Relaxed structures: ZnIn2S4

One point defect at a time was put into a sheet of ZnIn2S4: S vacancy (next to 3 In and 1 Zn); In-on-S antisite (next to 3 In); Zn vacancy. The perfect cell has 28 atoms. Its lattice was held, and the atoms relaxed.

A neutral S vacancy (next to 3 In and 1 Zn) in a sheet of ZnIn2S4, 28-atom cell, relaxed in PBE (GPAW):
27
Lattice="7.8303 0 0 -3.9152 6.7813 0 0 0 22.3951" pbc="T T F"
S 1.862 1.175 6.4
S 5.823 1.225 6.401
S -0.118 4.499 6.403
S 3.794 4.578 6.502
In 3.839 0.032 7.462
In 7.733 0.08 7.585
In 1.829 3.418 7.587
In 5.752 3.447 7.668
S 0.381 6.556 9.789
S 0.076 0.117 10.015
S 1.886 3.261 10.019
S -1.929 3.367 10.057
In 2.426 0.858 10.932
In 3.918 4.517 11.209
In 6.105 1.511 12.683
In -0.211 4.131 12.686
S 1.967 5.65 12.653
S 3.66 2.333 12.765
S -2.147 5.835 12.764
Zn 2.139 5.552 15.089
Zn 3.781 2.352 15.274
Zn -2.101 5.729 15.267
S 5.946 1.162 15.357
S 0.013 4.449 15.355
Zn 0.154 2.177 15.774
S 3.93 4.517 16.053
S 2.067 1.07 16.183

A neutral Zn vacancy in a sheet of ZnIn2S4, 28-atom cell, spin-polarized, relaxed in PBE (GPAW):
27
Lattice="7.8303 0 0 -3.9152 6.7813 0 0 0 22.3951" pbc="T T F"
S 1.956 1.131 6.369
S 5.874 1.131 6.369
S 0 4.519 6.369
S 3.915 4.521 6.364
In 3.915 0 7.508
In 1.959 3.391 7.507
In 5.871 3.391 7.507
In 3.915 6.78 7.507
S 3.915 0 9.928
S 1.971 3.398 9.93
S 5.86 3.398 9.93
S 3.915 6.766 9.93
In 1.937 1.142 11.518
In 5.893 1.142 11.518
In 0 4.498 11.518
In 3.915 4.521 11.599
S 3.915 2.237 12.751
S 0 2.26 12.762
S -1.937 5.663 12.751
S 1.937 5.663 12.751
Zn 3.915 2.231 15.573
Zn -1.932 5.666 15.573
Zn 1.932 5.666 15.573
S 3.915 4.521 15.724
S 2.063 1.07 16.148
S 5.768 1.07 16.148
S 0 4.642 16.148
